Ir3RuTe8 (R-3)

This crystal was modelled from RuO2 (Pa-3) by replacing 75% of the Ru by Ir in an ordered pattern, then replacing O by Te.

Method
VASP relaxed the cell in r2SCAN, with PBE PAW potentials (Ru_pv, Te, Ir), a 520 eV cutoff, Gaussian smearing of 0.1 eV. That geometry also served for the hybrid HSE06 (VASP). A copy was also relaxed with PBEsol (VASP) and the machine-learned potential SevenNet-0.

Computing times, on virtual CPUs of a shared Intel Xeon server
Method | k-points | One run
r2SCAN (VASP) | 5×5×5 | not given
r2SCAN (GPAW) | 5×5×5 | 5.7 min on 8 CPUs
PBEsol (VASP) | 5×5×5 | not given
MS0 (VASP) | 5×5×5 | not given
revTPSS (VASP) | 5×5×5 | not given
HSE06 (VASP) | 6×6×6 | not given
SevenNet-0 | n/a | under 1 s on 1 CPU
PBEsol+DMFT (w2dynamics) | 6×6×6 | not given
One run is the wall time to compute the 12-atom cell from scratch, at fixed geometry with those k-points, plus any analysis of its bands, orbitals and charges, which differs between methods. HSE06 (VASP) takes its exact exchange from every second k-point along each axis. DMFT's k-points and times are for primitive cells, which can have fewer atoms, and one run covers its bands and all the iterations of its loop.

HSE06 tends to make a metal's bands too wide and its moments too large, so a GGA is often nearer to measurement. The density of states is a broadened average over interpolated bands, and can be 20% or more from the value at the Fermi level itself.

Structure
The crystal is trigonal (R-3). Its primitive cell in extended XYZ format, in Å:
12
Lattice="6.4838 0.0073 -0.0073 0.0073 6.4838 0.0073 -0.0073 0.0073 6.4838" pbc="T T T"
Te 2.371 2.403 2.397
Te 4.112 4.096 4.087
Te 0.843 4.094 5.617
Te 5.641 2.404 0.867
Te 5.635 0.881 4.081
Te 0.849 5.617 2.403
Te 4.11 5.627 0.864
Te 2.374 0.872 5.619
Ir 0 0 0
Ir 3.238 0.007 3.238
Ir 3.246 3.246 0
Ru 0 3.246 3.246

Properties
Method | Formation energy (eV/atom) | Volume per atom (Å³) | Bulk modulus (GPa) | Density of states within 0.4 eV of E_F (states/eV per atom)
r2SCAN | −0.299 | 22.71 | n/a | 0.61
HSE06 | n/a | n/a | n/a | 0.55
PBEsol | −0.281 | 22.15 | n/a | 0.61
SevenNet-0 | −0.332 | 23.07 | 122 | n/a

It has no band gap in r2SCAN, and the states at the Fermi level are mainly Ir d and Te p. It has none in HSE06 either. Dynamical mean-field theory (PBEsol+DMFT in w2dynamics; U = 4.8 eV and J = 0.62 eV on Ru d; a static U of 2 eV on Te p) describes the paramagnet at 600 K. Such results depend on U and J, and some true Mott insulators stay metals. The paramagnet is a Fermi liquid. It has a mass enhancement of 1.0 and no large unscreened d moment.

Stability
At 0 K, SevenNet-0 finds no imaginary vibration at the zone centre.